Trigonal Cs2Ta2Se3S3 from first principles

Cs2Ta2Se3S3 was built from CsTaS3 (P63mc) by making a 1 + 1 superlattice of S and Se (0001) planes (on the ordered crystal's own axes).

VASP relaxed the cell in r2SCAN, with PBE PAW potentials (S, Se, Cs_sv, Ta_pv), a 450 eV cutoff, Gaussian smearing of 0.02 eV. That geometry also served for the hybrid PBE0 (VASP). A copy was also relaxed with PBEsol (VASP).

Computing times, on virtual CPUs of a shared server
Method | k-points | One run
r2SCAN (VASP) | 4×4×4 | not given
r2SCAN (GPAW) | 4×4×4 | 4.1 min on 8 CPUs
PBEsol (VASP) | 4×4×4 | not given
rSCAN (GPAW) | 4×4×4 | 3.4 min on 2 CPUs
PBE0 (VASP) | 2×2×2 | not given
One run is the wall time to compute the 10-atom cell from scratch, at fixed geometry with those k-points, plus any analysis of its bands, orbitals and charges, which differs between methods.

The formation energy's elemental references include the S8 molecule.

The crystal is trigonal (P3m1). Its primitive cell in fractional coordinates:
a, b, c = 6.115, 7.575, 7.575 Å; α, β, γ = 120°, 90°, 90°
Se 0.7533 0.3197 0.1599
Se 0.7533 0.8401 0.1599
Se 0.7533 0.8401 0.6803
S 0.251 0.7006 0.8503
S 0.251 0.1497 0.8503
S 0.251 0.1497 0.2994
Cs 0.2553 0.6667 0.3333
Cs 0.7541 0.3333 0.6667
Ta 0.9594 0 0
Ta 0.4509 0 0

Property | Method and value
Band gap (eV) | r2SCAN gives 0.43, PBE0 gives 1.64, PBEsol gives 0.02
Formation energy (eV/atom) | r2SCAN gives −1.265, PBEsol gives −1.067
Volume per atom (Å³) | r2SCAN gives 30.39, PBEsol gives 28.48
Harmonic-mean hole mass (m_e) | r2SCAN gives 0.94

In r2SCAN the gap is direct; the valence edge is mainly Se p and S p; the conduction edge is mainly Ta d, Se p and S p.

At 0 K, PBEsol finds it unstable, with imaginary vibration at the zone centre (down to 51i cm⁻¹).